Relaxed structures: Pt2Ni2GeSi3

Biaxial strain was applied to Pt2Ni2GeSi3 in the (001) plane. Positive strain is tensile. Indices refer to the conventional cell of the ordered crystal (Pm). The atoms and the rest of the lattice relaxed, so that the only stress is the imposed one.

Pt2Ni2GeSi3 (Pm), -1.6% biaxial strain in the (001) plane, relaxed in PBEsol (VASP):
{"group": "Pm", "cell": {"a": 5.265, "b": 3.449, "c": 5.956, "beta": 90.47}, "sites": [["Ge", "1b", 0.8419, 0.5, 0.5845], ["Ni", "1a", 0.0095, 0, 0.8197], ["Ni", "1b", 0.9935, 0.5, 0.186], ["Pt", "1a", 0.4951, 0, 0.7008], ["Pt", "1b", 0.4929, 0.5, 0.2974], ["Si", "1a", 0.1671, 0, 0.4113], ["Si", "1a", 0.7016, 0, 0.079], ["Si", "1b", 0.2984, 0.5, 0.9213]]}

Pt2Ni2GeSi3 (Pm), -0.8% biaxial strain in the (001) plane, relaxed in PBEsol (VASP):
{"group": "Pm", "cell": {"a": 5.308, "b": 3.477, "c": 5.902, "beta": 90.37}, "sites": [["Ge", "1b", 0.8413, 0.5, 0.5863], ["Ni", "1a", 0.0098, 0, 0.8202], ["Ni", "1b", 0.9938, 0.5, 0.1856], ["Pt", "1a", 0.4947, 0, 0.7001], ["Pt", "1b", 0.4931, 0.5, 0.2979], ["Si", "1a", 0.1671, 0, 0.4097], ["Si", "1a", 0.7011, 0, 0.0805], ["Si", "1b", 0.299, 0.5, 0.9198]]}

Pt2Ni2GeSi3 (Pm), +0.8% biaxial strain in the (001) plane, relaxed in PBEsol (VASP):
{"group": "Pm", "cell": {"a": 5.394, "b": 3.533, "c": 5.799, "beta": 90.2}, "sites": [["Ge", "1b", 0.8402, 0.5, 0.5899], ["Ni", "1a", 0.0103, 0, 0.821], ["Ni", "1b", 0.9947, 0.5, 0.1849], ["Pt", "1a", 0.4937, 0, 0.699], ["Pt", "1b", 0.4937, 0.5, 0.2985], ["Si", "1a", 0.1671, 0, 0.4066], ["Si", "1a", 0.7002, 0, 0.0833], ["Si", "1b", 0.3, 0.5, 0.9168]]}

Pt2Ni2GeSi3 (Pm), +1.6% biaxial strain in the (001) plane, relaxed in PBEsol (VASP):
{"group": "Pm", "cell": {"a": 5.436, "b": 3.561, "c": 5.752, "beta": 90.11}, "sites": [["Ge", "1b", 0.8395, 0.5, 0.5918], ["Ni", "1a", 0.0105, 0, 0.8213], ["Ni", "1b", 0.9952, 0.5, 0.1848], ["Pt", "1a", 0.4931, 0, 0.6985], ["Pt", "1b", 0.4942, 0.5, 0.2986], ["Si", "1a", 0.1671, 0, 0.4051], ["Si", "1a", 0.6999, 0, 0.0846], ["Si", "1b", 0.3004, 0.5, 0.9153]]}

Pt2Ni2GeSi3 (Pm), +1.6% biaxial strain in the (001) plane, other dimensions held, relaxed in PBEsol (VASP):
{"group": "Pm", "cell": {"a": 5.436, "b": 3.561, "c": 5.85, "beta": 90.28}, "sites": [["Ge", "1b", 0.8384, 0.5, 0.5894], ["Ni", "1a", 0.0089, 0, 0.8204], ["Ni", "1b", 0.9964, 0.5, 0.186], ["Pt", "1a", 0.492, 0, 0.7001], ["Pt", "1b", 0.495, 0.5, 0.2972], ["Si", "1a", 0.1693, 0, 0.4069], ["Si", "1a", 0.7007, 0, 0.0832], ["Si", "1b", 0.2994, 0.5, 0.9169]]}
